Relaxed structures from a DFT study of Sr on La's site in La2O3 (P-3m1)

They can include metastable forms and reference structures, such as a clean host or a free molecule. Learned potentials proposed many of the starting structures, and made any amorphous part.

A periodic cell (La23O36Sr, charge +2, net moment 1 μB), relaxed in HSE06:
60
Lattice="7.8705 0 -6.1266 -3.9353 6.8161 -6.1266 3.9353 6.8161 6.1266" pbc="T T T"
O 5.869 5.811 -8.369
O 1.965 5.68 -8.285
La 5.754 8.105 -7.85
La 1.891 7.984 -7.662
La 3.955 4.59 -7.647
O 3.917 7.204 -6.395
O 5.86 3.58 -6.177
O 0.101 6.892 -6.206
O 1.986 10.179 -6.152
O 5.841 10.155 -6.213
O 7.837 13.457 -6.166
O 1.966 3.422 -6.097
O 7.948 6.387 -5.832
Sr 7.751 2.102 -4.985
La -2.016 5.7 -4.669
La 3.92 2.31 -4.607
La 1.933 5.643 -4.585
La 0.114 9.007 -4.568
La 3.978 9.036 -4.608
La 7.883 9.086 -4.604
La 6.019 5.612 -4.529
La 5.93 12.528 -4.544
O -1.957 8.015 -4.124
O -0.044 4.568 -3.986
O 3.97 4.641 -3.993
O 5.944 7.905 -3.952
O 7.876 11.339 -3.953
O 3.934 11.359 -4.029
O 5.824 1.116 -3.939
O 2.021 7.89 -3.891
O 7.889 4.003 -3.502
O 7.846 2.822 -2.634
O 3.864 2.346 -2.185
O 9.813 5.7 -2.157
O 7.88 9.131 -2.187
O 1.973 12.469 -2.159
O 0.024 2.289 -2.069
O 1.957 5.599 -2.123
O 5.973 5.705 -2.125
O 0.011 8.946 -2.092
O 3.957 9.069 -2.131
La 1.992 1.083 -1.558
La -0.119 4.617 -1.546
La 4.01 4.594 -1.543
La 2.035 7.911 -1.478
La 5.956 7.997 -1.505
La 9.82 7.954 -1.541
La -0.014 11.312 -1.479
La 3.954 11.34 -1.528
La 7.897 4.719 -1.165
O 1.989 3.473 0.017
O 7.877 6.907 -0.047
O 1.956 10.174 0.006
O 3.864 6.72 0.103
La 3.933 9.107 1.541
La 2.044 5.701 1.579
La 5.854 5.662 1.576
O 3.951 4.453 2.231
O 5.889 7.929 2.18
O 1.981 7.964 2.198

A periodic cell (La23O36Sr, charge +1), relaxed in DD-RSH-CAM:
60
Lattice="7.8705 0 -6.1266 -3.9353 6.8161 -6.1266 3.9353 6.8161 6.1266" pbc="T T T"
O 1.903 5.79 -8.438
O 5.865 5.666 -8.254
O 3.845 9.049 -8.317
La 3.87 4.585 -7.675
La 5.86 7.939 -7.654
La 1.98 7.939 -7.395
O 5.662 3.48 -6.083
O 0.06 6.838 -6.126
O 3.833 6.806 -6.114
O 7.828 6.85 -6.126
O 1.893 10.133 -6.127
O 2.017 3.49 -6.027
O 5.787 10.223 -6.007
O 6.915 0.556 -5.496
La 3.802 2.394 -4.741
La 5.778 12.252 -4.672
Sr 8.113 2.419 -4.65
La 5.876 5.643 -4.587
La 7.799 9.049 -4.591
La -1.956 5.673 -4.531
La 1.95 5.688 -4.509
La -0.004 9.106 -4.526
La 3.893 9.059 -4.527
O 7.899 4.661 -3.951
O 7.842 11.331 -3.983
O -0.018 4.567 -3.863
O 3.893 4.579 -3.876
O -1.88 7.902 -3.885
O 5.848 7.915 -3.927
O 1.948 7.951 -3.863
O 3.808 11.319 -3.906
O 4.107 2.174 -2.374
O 7.781 9.092 -2.161
O -0.025 2.308 -2.077
O 1.947 5.677 -2.074
O 5.904 5.657 -2.122
O 9.826 5.707 -2.067
O -0.023 9.119 -2.072
O 3.935 9.107 -2.104
O 1.947 12.578 -2.129
La 2.056 1.23 -1.568
La 7.837 4.488 -1.577
La 3.944 4.485 -1.493
La -0.025 4.584 -1.468
La 5.844 7.91 -1.512
La 9.763 8.027 -1.498
La 0.023 11.362 -1.529
La 3.883 11.413 -1.494
La 1.952 7.957 -1.446
O 2.168 3.332 -0.056
O 0.158 13.567 -0.054
O 2.027 10.296 0.003
O 3.941 6.826 0.058
O 7.811 6.897 0.173
La 5.867 5.764 1.543
La 1.99 5.745 1.574
La 3.883 9.139 1.567
O 3.923 4.576 2.234
O 1.932 7.99 2.172
O 5.841 8.036 2.189

A periodic cell (La23O36Sr, net moment 1 μB), relaxed in DD-RSH-CAM:
60
Lattice="7.8705 0 -6.1266 -3.9353 6.8161 -6.1266 3.9353 6.8161 6.1266" pbc="T T T"
O 1.98 5.777 -8.394
O 5.907 5.732 -8.314
O 3.808 8.988 -8.33
La 5.865 7.97 -7.686
La 3.973 4.569 -7.636
La 1.952 7.925 -7.435
O 5.805 3.728 -6.193
O 1.987 3.472 -6.102
O 0.048 6.791 -6.138
O 3.87 6.836 -6.092
O 7.88 6.842 -6.059
O 1.947 10.171 -6.093
O 5.826 10.201 -6.1
O 5.659 0.988 -4.957
Sr 7.866 2.229 -4.69
La 3.862 2.393 -4.622
La -1.954 5.698 -4.602
La 5.927 5.678 -4.582
La 7.889 9.033 -4.557
La 3.917 9.093 -4.588
La 5.941 12.351 -4.645
La 1.96 5.694 -4.521
La -0.039 9.119 -4.541
O 7.891 4.559 -3.952
O 3.932 11.366 -3.97
O 0.013 4.531 -3.894
O 3.94 4.597 -3.869
O -1.922 7.946 -3.94
O 1.945 7.965 -3.924
O 5.888 7.968 -3.915
O 7.905 11.303 -3.943
O 4.05 2.231 -2.253
O 3.926 9.121 -2.172
O 2.021 12.493 -2.212
O -0.006 2.275 -2.064
O 1.961 5.707 -2.116
O 5.957 5.699 -2.066
O 9.824 5.689 -2.078
O -0.018 9.105 -2.119
O 7.876 9.056 -2.09
La 7.869 4.419 -1.598
La 2.001 1.138 -1.507
La 3.929 4.53 -1.467
La -0.025 4.577 -1.477
La 1.953 7.979 -1.484
La 5.837 7.989 -1.533
La 0.048 11.401 -1.478
La 3.97 11.397 -1.53
La 9.859 7.957 -1.405
O 2.144 3.412 -0.065
O 7.746 6.744 -0.055
O 0.253 13.451 -0.092
O 3.93 6.85 0.023
O 2.025 10.197 0.01
La 1.957 5.695 1.573
La 5.863 5.674 1.559
La 3.906 9.099 1.567
O 3.927 4.577 2.227
O 1.98 7.949 2.222
O 5.893 7.974 2.174

A periodic cell (La23O36Sr, charge -1), relaxed in DD-RSH-CAM:
60
Lattice="7.8705 0 -6.1266 -3.9353 6.8161 -6.1266 3.9353 6.8161 6.1266" pbc="T T T"
O 1.974 5.659 -8.301
O 5.915 5.692 -8.275
O 3.934 9.092 -8.168
La 1.971 7.932 -7.673
La 5.922 7.971 -7.672
La 3.959 4.53 -7.632
O 5.791 3.438 -6.188
O -0.004 6.783 -6.135
O 3.905 6.764 -6.092
O 5.964 10.229 -6.091
La 3.941 2.25 -4.591
Sr 7.874 2.274 -4.598
La -1.955 5.702 -4.589
La 1.965 5.688 -4.609
La 5.878 5.664 -4.601
La -0.003 9.117 -4.602
La 3.933 9.088 -4.64
La 7.861 9.086 -4.611
La 5.929 12.483 -4.601
O 5.855 1.089 -3.95
O 5.894 7.942 -3.977
O 1.963 7.963 -3.976
O 3.948 11.359 -3.982
O 0.005 4.536 -3.926
O 3.912 4.524 -3.941
O 7.855 4.612 -3.942
O -1.901 7.936 -3.938
O 7.897 11.354 -3.937
O 3.939 2.257 -2.157
O 1.961 5.705 -2.186
O 5.875 5.686 -2.171
O 0.018 9.111 -2.172
O 3.933 9.092 -2.218
O 7.851 9.074 -2.188
O 1.991 12.491 -2.196
O -0.003 2.273 -2.129
O 9.824 5.691 -2.148
La 1.962 1.121 -1.498
La 0.014 4.548 -1.5
La 3.905 4.53 -1.507
La 7.847 4.555 -1.545
La 1.974 7.967 -1.527
La 5.886 7.954 -1.526
La 9.822 7.968 -1.503
La 0.007 11.393 -1.506
La 3.941 11.35 -1.528
O 2.047 3.483 -0.062
O 0.057 13.515 -0.057
O 5.869 3.454 0.032
O 0.034 6.84 -0.006
O 7.828 6.844 -0.012
O 3.93 6.868 -0.007
O 2.005 10.208 -0.011
O 5.856 10.206 -0.011
La 1.944 5.689 1.538
La 5.908 5.681 1.516
La 3.933 9.09 1.535
O 3.925 4.576 2.184
O 1.969 7.962 2.199
O 5.891 7.955 2.197

A periodic cell (La23O36Sr, net moment 1 μB), relaxed in DD-RSH-CAM:
60
Lattice="7.8705 0 -6.1266 -3.9353 6.8161 -6.1266 3.9353 6.8161 6.1266" pbc="T T T"
O 1.952 5.66 -8.299
O 5.882 5.732 -8.315
O 3.902 9.085 -8.192
La 1.937 7.933 -7.65
La 5.896 8.002 -7.683
La 3.937 4.555 -7.64
O 5.82 3.475 -6.208
O 5.947 10.231 -6.158
O 1.944 3.401 -6.085
O 0 6.774 -6.136
O 3.909 6.771 -6.098
Sr 7.792 2.243 -4.581
La 3.904 2.26 -4.571
La 1.985 5.648 -4.59
La -1.979 5.726 -4.618
La 5.925 5.681 -4.633
La 0.07 9.053 -4.573
La 3.951 9.065 -4.627
La 7.874 9.112 -4.609
La 5.893 12.498 -4.602
O 7.913 4.594 -3.982
O -1.913 7.99 -3.991
O 5.915 7.954 -3.978
O 3.941 11.335 -3.982
O 7.874 11.375 -3.958
O 5.797 1.101 -3.92
O 3.963 4.539 -3.928
O -0.022 4.567 -3.928
O 1.993 7.911 -3.935
O 5.927 5.686 -2.191
O 9.841 5.723 -2.165
O 0.041 9.079 -2.175
O 3.95 9.073 -2.197
O 7.863 9.098 -2.181
O 1.971 12.451 -2.208
O 0.028 2.304 -2.117
O 3.863 2.296 -2.092
O 1.974 5.621 -2.109
La 7.898 4.541 -1.554
La 1.935 1.036 -1.527
La -0.085 4.594 -1.53
La 4.017 4.582 -1.535
La 1.993 7.937 -1.496
La 5.921 7.96 -1.528
La 9.837 7.994 -1.478
La 3.934 11.33 -1.529
La -0.015 11.36 -1.523
O 0.023 13.54 -0.07
O 1.971 3.423 0
O 5.871 3.435 0.027
O 0.025 6.842 -0.001
O 3.955 6.84 -0.013
O 7.84 6.841 -0.008
O 1.999 10.197 -0.005
La 5.902 5.65 1.499
La 3.947 9.12 1.543
La 1.96 5.77 1.565
O 3.89 4.532 2.141
O 5.883 7.922 2.198
O 1.985 7.998 2.211

A periodic cell (La23O36Sr, charge +2, net moment 1 μB), relaxed in DD-RSH-CAM:
60
Lattice="7.8705 0 -6.1266 -3.9353 6.8161 -6.1266 3.9353 6.8161 6.1266" pbc="T T T"
O 5.867 5.81 -8.357
O 1.966 5.671 -8.28
La 5.748 8.11 -7.852
La 1.878 7.978 -7.656
La 3.962 4.583 -7.649
O 3.905 7.233 -6.411
O 5.871 3.58 -6.173
O 0.092 6.901 -6.209
O 1.983 10.19 -6.156
O 5.84 10.168 -6.221
O 7.841 13.458 -6.157
O 1.964 3.415 -6.09
O 7.958 6.356 -5.82
Sr 7.754 2.092 -4.967
La -2.023 5.701 -4.654
La 3.912 2.307 -4.603
La 1.924 5.639 -4.576
La 0.108 8.999 -4.555
La 3.978 9.034 -4.619
La 7.89 9.093 -4.596
La 6.029 5.613 -4.522
La 5.928 12.528 -4.535
O -1.955 8.005 -4.106
O -0.046 4.574 -3.981
O 3.969 4.643 -4
O 5.948 7.911 -3.959
O 3.939 11.355 -4.024
O 5.817 1.115 -3.932
O 2.019 7.891 -3.9
O 7.871 11.338 -3.945
O 7.891 3.998 -3.503
O 7.848 2.822 -2.635
O 3.846 2.35 -2.184
O 9.812 5.711 -2.166
O 7.886 9.131 -2.189
O 1.973 12.456 -2.161
O 0.029 2.3 -2.071
O 1.966 5.605 -2.131
O 5.974 5.712 -2.132
O 0.009 8.949 -2.09
O 3.963 9.062 -2.14
La 1.978 1.063 -1.567
La 4.026 4.599 -1.562
La -0.122 4.628 -1.546
La 2.037 7.919 -1.497
La 5.968 8.002 -1.514
La 9.829 7.959 -1.542
La -0.021 11.321 -1.483
La 3.953 11.331 -1.531
La 7.901 4.718 -1.175
O 7.883 6.902 -0.053
O 1.983 3.458 0.017
O 1.955 10.174 0.008
O 3.854 6.711 0.101
La 3.941 9.12 1.543
La 2.048 5.718 1.584
La 5.855 5.651 1.584
O 3.944 4.446 2.225
O 5.887 7.923 2.178
O 1.99 7.973 2.197
